Relaxed structures: EuHBr

The amount of Na in EuHBr was varied, by putting it in place of one Eu atom in cells of 24 and 12 atoms. In each cell the atoms and the lattice relaxed.

EuHBr (P4/nmm), spin-polarized, relaxed in PBEsol:
{"group": "P4/nmm", "origin": 2, "cell": {"a": 4.053, "c": 7.07}, "sites": [["Br", "2c", 0.25, 0.25, 0.3471], ["Eu", "2c", 0.25, 0.25, 0.8149], ["H", "2a", 0.25, 0.75, 0]]}

EuHBr (P4/nmm), spin-polarized, relaxed in r2SCAN:
{"group": "P4/nmm", "origin": 2, "cell": {"a": 4.139, "c": 7.269}, "sites": [["Br", "2c", 0.25, 0.25, 0.3461], ["Eu", "2c", 0.25, 0.25, 0.8158], ["H", "2a", 0.25, 0.75, 0]]}

Na substituting for Eu in EuHBr (P4/nmm), 12.5% Na, spin-polarized, relaxed in PBEsol:
{"group": "I4mm", "cell": {"a": 8.079, "c": 14.119}, "sites": [["Br", "2a", 0, 0, 0.3329], ["Br", "2a", 0, 0, 0.8281], ["Br", "4b", 0, 0.5, 0.3251], ["Br", "8c", 0.2493, 0.2493, 0.6732], ["Eu", "2a", 0, 0, 0.5947], ["Eu", "4b", 0, 0.5, 0.0949], ["Eu", "8c", 0.2493, 0.2493, 0.9096], ["H", "8d", 0, 0.2509, 0.5014], ["H", "8d", 0, 0.2635, 0.9962], ["Na", "2a", 0, 0, 0.0832]]}

Na substituting for Eu in EuHBr (P4/nmm), 12.5% Na, spin-polarized, relaxed in r2SCAN:
{"group": "I4mm", "cell": {"a": 8.208, "c": 14.56}, "sites": [["Br", "2a", 0, 0, 0.3331], ["Br", "2a", 0, 0, 0.8283], ["Br", "4b", 0, 0.5, 0.3253], ["Br", "8c", 0.2499, 0.2499, 0.672], ["Eu", "2a", 0, 0, 0.5948], ["Eu", "4b", 0, 0.5, 0.0942], ["Eu", "8c", 0.2491, 0.2491, 0.9107], ["H", "8d", 0, 0.2502, 0.5014], ["H", "8d", 0, 0.2632, 0.996], ["Na", "2a", 0, 0, 0.0842]]}

Na substituting for Eu in EuHBr (P4/nmm), 25% Na, spin-polarized, relaxed in PBEsol:
12
Lattice="-4.011 4.011 0 -4.011 -4.011 0 4.011 0 7.013" pbc="T T T"
Na -6.017 0 1.314
Eu -2.006 0 1.332
Br -4.011 -2.006 2.415
Br -4.011 2.006 2.415
Br -2.006 0 4.612
Br 2.006 0 4.602
Eu 0 -2.006 5.772
Eu 0 2.006 5.772
H 2.006 -1.909 6.967
H 0.096 0 6.967
H 3.915 0 6.967
H 2.006 1.909 6.967

Na substituting for Eu in EuHBr (P4/nmm), 25% Na, spin-polarized, relaxed in r2SCAN:
12
Lattice="-4.0438 4.0438 0 -4.0438 -4.0438 0 4.0438 0 7.3601" pbc="T T T"
Na -6.066 0 1.411
Eu -2.022 0 1.378
Br -4.044 -2.022 2.491
Br -4.044 2.022 2.491
Br -2.022 0 4.848
Br 2.022 0 4.828
Eu 0 -2.022 6.096
Eu 0 2.022 6.096
H 2.022 -1.922 7.311
H 0.1 0 7.311
H 3.944 0 7.311
H 2.022 1.922 7.311
